Crystal record: CsBeAs (P63/mmc)

This crystal was derived from CsZnAs (C2/m) by replacing Zn by Be, then relaxing it anew from a structure of space group P63/mmc.

Method
Our DFT code relaxed the cell in r2SCAN, with our DFT code's soft PAW datasets, plane waves to 500 eV, Gaussian smearing of 0.02 eV. That geometry also served for G0W0@PBE (VASP) and the hybrid DD-RSH-CAM+SOC (our DFT code). A copy was also relaxed with PBEsol (our DFT code).

Computing times, on virtual CPUs of a shared AMD EPYC server
Method | k-points | One run
r2SCAN (our DFT code) | 8×8×3 | 21 s on 1 CPU
PBEsol (our DFT code) | 8×8×3 | 15 s on 1 CPU
r2SCAN+rVV10 (our DFT code) | 8×8×3 | 9.3 s on 1 CPU
HSE06 (our DFT code) | 4×4×2 | 20 s on 1 CPU
DD-RSH-CAM+SOC (our DFT code) | 5×5×2 | 2.5 min on 2 CPUs
G0W0@PBE (VASP) | 6×6×2 | not given
evGW0@r2SCAN (VASP) | 4×4×1 | not given
One run is the wall time to compute the 6-atom cell from scratch, at fixed geometry with those k-points, plus any analysis of its bands, orbitals and charges, which differs between methods. One run of DD-RSH-CAM+SOC (our DFT code) leaves out the run for its permittivity. Semilocal runs correct the energies, forces and stresses of HSE06 (our DFT code) for a coarse k-mesh, and a single run's time leaves them out.

The G0W0@PBE gap is rough, as its basis and k-mesh aren't fully converged. DD-RSH-CAM is a range-separated dielectric-dependent hybrid on PBE, with full exact exchange at short range and a share 1/ε∞ at long range. Its range is here the published mean, and isn't fitted. By the cell's electronic permittivity in r2SCAN, 1/ε∞ is 14.8%.

Structure
The crystal is hexagonal, P63/mmc (No. 194), with a = 3.915 Å, c = 11.947 Å. Its sites are Be 2c (1/3, 2/3, 1/4); As 2d (2/3, 1/3, 1/4); Cs 2a (0, 0, 0).

Properties
Property | Method and value
Band gap (eV) | r2SCAN gives 0.67, G0W0@PBE gives 1.21, PBEsol gives 0.31, DD-RSH-CAM+SOC gives 1.14
Formation energy (eV/atom) | r2SCAN gives −0.464, PBEsol gives −0.331
Volume per atom (Å³) | r2SCAN gives 26.43, PBEsol gives 25.51
Bulk modulus (GPa) | PBEsol gives 39
Harmonic-mean electron mass (m_e) | r2SCAN gives 0.340, PBEsol gives 0.281
Harmonic-mean hole mass (m_e) | r2SCAN gives 0.34, PBEsol gives 0.33
Shear modulus (GPa) | PBEsol gives 29
Debye temperature from elasticity (K) | PBEsol gives 279

In r2SCAN the gap is indirect; the valence edge is mainly As p. The self-consistent evGW0@r2SCAN in the program VASP gives a band gap of 1.23 eV.

Stability
At 0 K, r2SCAN finds no imaginary vibration at the zone centre. In r2SCAN another structure, of space group C2/m, lies 119 meV/atom lower.